DyMnIn (Pnma)

The starting structure is that of PrNiSn (Pnma), with Pr replaced by Dy, Ni replaced by Mn, and Sn replaced by In.

VASP relaxed the atoms and the lattice in PBE, with PBE PAW potentials (Mn_pv, In_d, Dy_3), a 520 eV cutoff, Gaussian smearing of 0.1 eV and 4×6×3 k-points along the computed cell's own vectors. The spins are collinear and spin–orbit coupling is left out, so no moment has an orbital part. An atom's moment is the part within a sphere round it, so the atoms' moments needn't add up to the cell's. In a test, such moments on V to Ni lay typically 0.2 to 0.4 μB from measured ordered moments. In a test, a search of spin orders like the one below ended with antiparallel spins for three in four known antiferromagnets, and with parallel ones for seven in eight ferromagnets.

Computing times, on virtual CPUs of a shared server
Method | k-points | Work | Runs | Total CPU time
PBE (VASP) | 4×6×3 | 1 cell of 12 atoms, relaxed | 25 | 13 h
A total includes any relaxation, mostly from another method's geometry, and further runs for band edges, spin states, other properties or references, whose cells and meshes can differ.

The 4f electrons of Dy are frozen in the core, as in Dy³⁺, so no computed moment includes theirs. By Hund's rules the free ion has 10 μB, from spin and orbit together, and a crystal's field can lower that. The PBE formation energy is against the pure elements, each relaxed by the same method, and has no fitted corrections. In a test on known compounds, such values lay typically 0.05 eV per atom from measured enthalpies, and over 0.18 in one case of ten. It doesn't show whether the crystal is stable against other compounds.

Net spin moment of the 12-atom cell, without the 4f electrons of Dy: PBE gives 0.00 μB
Formation energy: PBE gives −0.136 eV/atom
Volume: PBE gives 22.96 Å³ per atom

In PBE the state given has antiparallel spins that cancel, and no gap or one of under 0.1 eV. Its spins started with sizes of 4 μB on Mn. The crystal was first relaxed from a start with parallel spins, and two other patterns of signs were then tried at that geometry. The lower lay 5 meV per atom of Mn below the first state, so it was relaxed in its turn and is the one given. The first had parallel spins, with a net moment of 13.64 μB for this cell. So small a difference leaves the true order open. The relaxation kept the symmetry of the atoms and their starting spins. Any distortions of under 0.02 Å were then averaged out.

The crystal is orthorhombic (Pnma). Its 12-atom cell in JSON:
{"lattice_angstrom": [[7.225, 0.0, 0.0], [0.0, 4.7119, 0.0], [0.0, 0.0, 8.0934]], "species": ["Mn", "Mn", "Mn", "Mn", "In", "In", "In", "In", "Dy", "Dy", "Dy", "Dy"], "fractional": [[0.6888, 0.25, 0.579], [0.1888, 0.25, 0.921], [0.8112, 0.75, 0.079], [0.3112, 0.75, 0.421], [0.2873, 0.25, 0.5906], [0.7873, 0.25, 0.9094], [0.2127, 0.75, 0.0906], [0.7127, 0.75, 0.4094], [0.502, 0.75, 0.7895], [0.498, 0.25, 0.2105], [0.998, 0.25, 0.2895], [0.002, 0.75, 0.7105]]}

Spin moments in μB, without the 4f electrons of Dy, in the same order of atoms:
PBE: 3.62 −3.62 3.62 −3.62 0.03 −0.03 0.03 −0.03 −0.01 0.01 −0.01 0.01